Relaxed structures: HfTiN2

Films of HfTiN2 with (10-10) faces were cut to different thicknesses. Each has the bulk's composition, and bare surfaces. Indices refer to the conventional cell of the ordered crystal (P-3m1). On the cubic axes of the simpler crystal in which Ti and Hf aren't told apart, (10-10) is of the type {211}. The in-plane lattice was held at the bulk's, and all atoms relaxed.

HfTiN2 (P-3m1), relaxed in r2SCAN (VASP):
{"group": "P-3m1", "cell": {"a": 3.105, "c": 15.154}, "sites": [["Hf", "1a", 0, 0, 0], ["Hf", "2d", "1/3", "2/3", 0.1761], ["N", "2c", 0, 0, 0.2615], ["N", "2d", "1/3", "2/3", 0.4212], ["N", "2d", "1/3", "2/3", 0.9115], ["Ti", "1b", 0, 0, 0.5], ["Ti", "2d", "1/3", "2/3", 0.6571]]}

HfTiN2 (P-3m1), relaxed in PBEsol (Quantum ESPRESSO):
{"group": "P-3m1", "cell": {"a": 3.086, "c": 15.071}, "sites": [["Hf", "1a", 0, 0, 0], ["Hf", "2d", "1/3", "2/3", 0.177], ["N", "2c", 0, 0, 0.2636], ["N", "2d", "1/3", "2/3", 0.4217], ["N", "2d", "1/3", "2/3", 0.9112], ["Ti", "1b", 0, 0, 0.5], ["Ti", "2d", "1/3", "2/3", 0.6563]]}

The (10-10) surface of HfTiN2 (P-3m1), 3.6 Å film, relaxed in r2SCAN (VASP):
16
Lattice="3.1052 0 0 0 15.1536 0 0 0 15.6717" pbc="T T F"
N 1.553 11.405 5.946
Hf 0 12.707 6.249
Hf 1.553 1.091 6.891
Ti 1.553 7.897 6.918
N 1.553 14.149 7.122
N 1.553 3.201 7.511
N 0 9.094 7.572
Ti 1.553 10.636 7.65
Ti 0 4.518 8.022
N 1.553 6.059 8.1
N 0 11.953 8.16
N 0 1.004 8.55
Ti 0 7.257 8.754
Hf 0 14.062 8.781
Hf 1.553 2.447 9.422
N 0 3.748 9.726

The (10-10) surface of HfTiN2 (P-3m1), 3.6 Å film, relaxed in PBEsol (Quantum ESPRESSO):
16
Lattice="3.0864 0 0 0 15.071 0 0 0 15.6717" pbc="T T F"
N 1.543 11.271 6.025
Hf 0 12.595 6.296
Hf 1.543 1.082 6.898
Ti 1.543 7.876 6.919
N 1.543 14.037 7.176
N 1.543 3.189 7.439
N 0 9.018 7.649
Ti 1.543 10.549 7.739
Ti 0 4.522 7.932
N 1.543 6.053 8.023
N 0 11.882 8.233
N 0 1.034 8.496
Ti 0 7.194 8.753
Hf 0 13.989 8.774
Hf 1.543 2.476 9.376
N 0 3.8 9.647

The (10-10) surface of HfTiN2 (P-3m1), 6.2 Å film, relaxed in r2SCAN (VASP):
28
Lattice="3.1052 0 0 0 15.1536 0 0 0 18.3435" pbc="T T F"
Hf 1.553 15.14 6.534
N 1.553 11.239 6.705
N 1.553 4.09 6.753
Ti 1.553 7.584 6.807
Hf 0 12.379 7.232
N 0 1.277 7.326
Ti 0 5.014 7.369
N 0 8.727 7.421
Hf 1.553 2.582 8.182
Ti 1.553 9.978 8.205
N 1.553 13.862 8.236
N 1.553 6.369 8.337
N 0 11.276 9.142
Hf 0 0 9.172
N 0 3.877 9.201
Ti 0 7.577 9.172
N 1.553 8.785 10.006
N 1.553 1.291 10.108
Ti 1.553 5.176 10.138
Hf 1.553 12.571 10.161
N 0 6.427 10.923
Ti 0 10.14 10.975
N 0 13.876 11.017
Hf 0 2.775 11.112
Ti 1.553 7.569 11.536
N 1.553 3.915 11.638
N 1.553 11.063 11.59
Hf 1.553 0.014 11.809

The (10-10) surface of HfTiN2 (P-3m1), 6.2 Å film, relaxed in PBEsol (Quantum ESPRESSO):
28
Lattice="3.0864 0 0 0 15.071 0 0 0 18.3435" pbc="T T F"
Hf 1.543 15.049 6.55
N 1.543 11.141 6.704
N 1.543 4.088 6.771
Ti 1.543 7.553 6.829
N 0 1.269 7.31
Hf 0 12.279 7.26
Ti 0 4.98 7.433
N 0 8.674 7.416
Hf 1.543 2.555 8.191
Ti 1.543 9.895 8.226
N 1.543 13.77 8.236
N 1.543 6.336 8.342
N 0 11.191 9.142
Hf 0 0 9.172
N 0 3.88 9.202
Ti 0 7.535 9.172
N 1.543 8.735 10.002
N 1.543 1.301 10.107
Ti 1.543 5.176 10.118
Hf 1.543 12.516 10.152
N 0 6.397 10.928
Ti 0 10.091 10.911
N 0 13.802 11.033
Hf 0 2.792 11.083
Ti 1.543 7.518 11.515
N 1.543 3.93 11.64
N 1.543 10.983 11.572
Hf 1.543 0.022 11.794

The (10-10) surface of HfTiN2 (P-3m1), 8.9 Å film, relaxed in r2SCAN (VASP):
40
Lattice="3.1052 0 0 0 15.1536 0 0 0 21.0152" pbc="T T F"
Hf 1.553 15.118 6.52
N 1.553 4.118 6.707
N 1.553 11.202 6.69
Ti 1.553 7.615 6.902
Hf 0 12.371 7.16
N 0 1.25 7.306
Ti 0 5.04 7.335
N 0 8.723 7.491
Hf 1.553 2.602 8.099
Ti 1.553 10.012 8.236
N 1.553 13.846 8.193
N 1.553 6.383 8.376
N 0 11.292 9.135
N 0 3.9 9.169
Hf 0 15.129 9.19
Ti 0 7.592 9.317
N 1.553 1.364 10.008
Ti 1.553 5.206 10.033
Hf 1.553 12.547 10.031
N 1.553 8.858 10.066
N 0 6.295 10.949
Hf 0 2.607 10.985
Ti 0 9.947 10.983
N 0 13.789 11.007
Ti 1.553 7.562 11.698
Hf 1.553 0.025 11.825
N 1.553 11.254 11.846
N 1.553 3.861 11.88
N 0 8.771 12.639
N 0 1.308 12.822
Ti 0 5.141 12.779
Hf 0 12.552 12.916
N 1.553 6.43 13.525
Ti 1.553 10.113 13.68
N 1.553 13.904 13.709
Hf 1.553 2.782 13.855
Ti 0 7.539 14.113
N 0 3.952 14.325
N 0 11.036 14.308
Hf 0 0.036 14.495

The (10-10) surface of HfTiN2 (P-3m1), 8.9 Å film, relaxed in PBEsol (Quantum ESPRESSO):
40
Lattice="3.0864 0 0 0 15.071 0 0 0 21.0152" pbc="T T F"
Hf 1.543 15.033 6.516
N 1.543 4.117 6.734
N 1.543 11.102 6.703
Ti 1.543 7.582 6.927
Hf 0 12.286 7.192
N 0 1.242 7.294
Ti 0 5.012 7.403
N 0 8.666 7.504
Hf 1.543 2.579 8.117
N 1.543 13.752 8.191
Ti 1.543 9.955 8.271
N 1.543 6.354 8.39
N 0 11.2 9.134
N 0 3.89 9.175
Hf 0 15.038 9.171
Ti 0 7.546 9.319
N 1.543 1.341 10.011
Ti 1.543 5.177 10.042
Hf 1.543 12.472 10.029
N 1.543 8.798 10.071
N 0 6.272 10.944
Hf 0 2.599 10.987
Ti 0 9.894 10.973
N 0 13.73 11.004
Ti 1.543 7.525 11.696
Hf 1.543 0.033 11.844
N 1.543 11.181 11.84
N 1.543 3.871 11.881
N 0 8.717 12.625
Ti 0 5.116 12.745
N 0 1.319 12.825
Hf 0 12.492 12.899
N 1.543 6.405 13.511
Ti 1.543 10.059 13.612
N 1.543 13.829 13.722
Hf 1.543 2.785 13.823
Ti 0 7.489 14.088
N 0 3.969 14.312
N 0 10.954 14.281
Hf 0 0.038 14.499
